Computed properties of PtV2Se6 (C2/m)

The starting structure is a calculated one from the Alexandria database (agm005756040).

VASP relaxed the cell in r2SCAN+D3(BJ), with PBE PAW potentials (V_sv, Se, Pt), a 500 eV cutoff, Gaussian smearing of 0.1 eV. That geometry also served for OFR2 (VASP). A copy was also relaxed with rev-vdW-DF2 (VASP).

Computing times, on virtual CPUs of a shared Intel Xeon server
Method | k-points | One run
r2SCAN+D3(BJ) (VASP) | 9×9×4 | not given
r2SCAN+D3(BJ) (GPAW) | 9×9×4 | 16 min on 8 CPUs
rev-vdW-DF2 (VASP) | 9×9×4 | not given
OFR2 (VASP) | 9×9×4 | not given
HSE06+D3(BJ) (VASP) | 5×5×2 | not given
One run is the wall time to compute the 9-atom cell from scratch, at fixed geometry with those k-points, plus any analysis of its bands, orbitals and charges, which differs between methods.

r2SCAN+D3(BJ) tends to overstate a metal's moments. OFR2 is an orbital-free form of r2SCAN, made for metals, which takes the density's Laplacian in place of the kinetic energy density. The density of states is a broadened average over interpolated bands, and can be 20% or more from the value at the Fermi level itself. The spins were started parallel.

The crystal is monoclinic (C2/m). Its primitive cell in POSCAR format:
PtV2Se6
1.0
0 -3.4964 0
-6.5098 1.7482 -0.1975
2.3003 0 -8.1058
V Se Pt
2 6 1
Direct
0.6817 0.3633 0.3571
0.3183 0.6367 0.6429
0.963 0.9261 0.694
0.037 0.0739 0.306
0.6825 0.3651 0.6466
0.3175 0.6349 0.3534
0.6408 0.2816 0.0435
0.3592 0.7184 0.9565
0 0 0

Formation energy (eV/atom): r2SCAN+D3(BJ) gives −0.683, rev-vdW-DF2 gives −0.568
Spin moment per atom (μB): r2SCAN+D3(BJ) gives 0.25, rev-vdW-DF2 gives 0.11, OFR2 gives 0.25
Volume per atom (Å³): r2SCAN+D3(BJ) gives 20.68, rev-vdW-DF2 gives 20.05
Density of states within 0.4 eV of E_F (states/eV per atom): r2SCAN+D3(BJ) gives 0.40, rev-vdW-DF2 gives 0.57, OFR2 gives 0.45

It has no band gap in r2SCAN+D3(BJ), and the states at the Fermi level are mainly V d and Se p.